Relaxed structures: SnSi3

Films of SnSi3 with (11-20) faces were cut to different thicknesses. Hydrogen caps every broken bond. Indices refer to the conventional cell of the ordered crystal (R3m). On the cubic axes of the simpler crystal in which Si and Sn aren't told apart, (11-20) is of the type {110}. The in-plane lattice was held at the bulk's, and all atoms relaxed.

The (11-20) surface of SnSi3 (R3m), 4.1 Å film, hydrogen-capped, relaxed in PBE (Quantum ESPRESSO):
16
Lattice="7.0867 0.0005 0 -2.3403 6.6535 0 0 0 17.8312" pbc="T T F"
H -0.404 5.111 6.442
H 4.269 2.136 6.75
H 0.622 2.327 6.679
H 2.764 5.32 6.755
Sn -1.155 5.797 7.845
Si 1.314 1.725 7.87
Si 3.519 2.534 7.992
Si 3.488 4.906 8.007
Si 4.659 1.579 9.825
Si 2.349 5.861 9.839
Sn 0.015 2.471 9.986
Si 0.143 5.052 9.961
H 3.934 1.993 11.076
H 3.099 5.463 11.082
H -0.548 5.654 11.152
H 0.766 1.784 11.389

The (11-20) surface of SnSi3 (R3m), 6.1 Å film, hydrogen-capped, relaxed in PBE (Quantum ESPRESSO):
20
Lattice="7.0867 0.0005 0 -2.3403 6.6535 0 0 0 19.8667" pbc="T T F"
H -0.455 5.072 6.405
H 0.687 2.354 6.609
H 4.322 2.159 6.815
H 2.715 5.297 6.812
Si 1.327 1.726 7.816
Sn -1.175 5.803 7.806
Si 3.534 2.528 8.045
Si 3.468 4.914 8.059
Si 4.635 1.599 9.933
Sn 0.027 2.477 9.933
Si 0.115 5.062 9.933
Si 2.346 5.841 9.933
Si 3.534 2.528 11.822
Si 3.468 4.914 11.808
Si 1.327 1.726 12.051
Sn -1.175 5.803 12.061
H 4.322 2.159 13.052
H 2.715 5.297 13.055
H 0.687 2.354 13.258
H -0.455 5.072 13.461

The (11-20) surface of SnSi3 (R3m), 8.1 Å film, hydrogen-capped, relaxed in PBE (Quantum ESPRESSO):
24
Lattice="7.0867 0.0005 0 -2.3403 6.6535 0 0 0 21.9021" pbc="T T F"
H -0.49 5.065 6.349
H 0.716 2.371 6.574
H 4.353 2.159 6.872
H 2.69 5.294 6.866
Si 1.331 1.726 7.786
Sn -1.172 5.805 7.763
Si 3.53 2.526 8.08
Si 3.478 4.915 8.094
Sn 0.013 2.477 9.897
Si 0.127 5.055 9.883
Si 4.617 1.605 9.987
Si 2.359 5.831 9.981
Si 3.529 2.504 11.921
Si 3.447 4.932 11.916
Si 1.297 1.728 12.019
Sn -1.157 5.804 12.005
Si 4.648 1.588 13.808
Si 2.36 5.853 13.822
Sn -0.002 2.478 14.139
Si 0.161 5.052 14.116
H 3.861 1.967 15.036
H 3.183 5.485 15.03
H -0.454 5.698 15.328
H 0.68 1.738 15.554
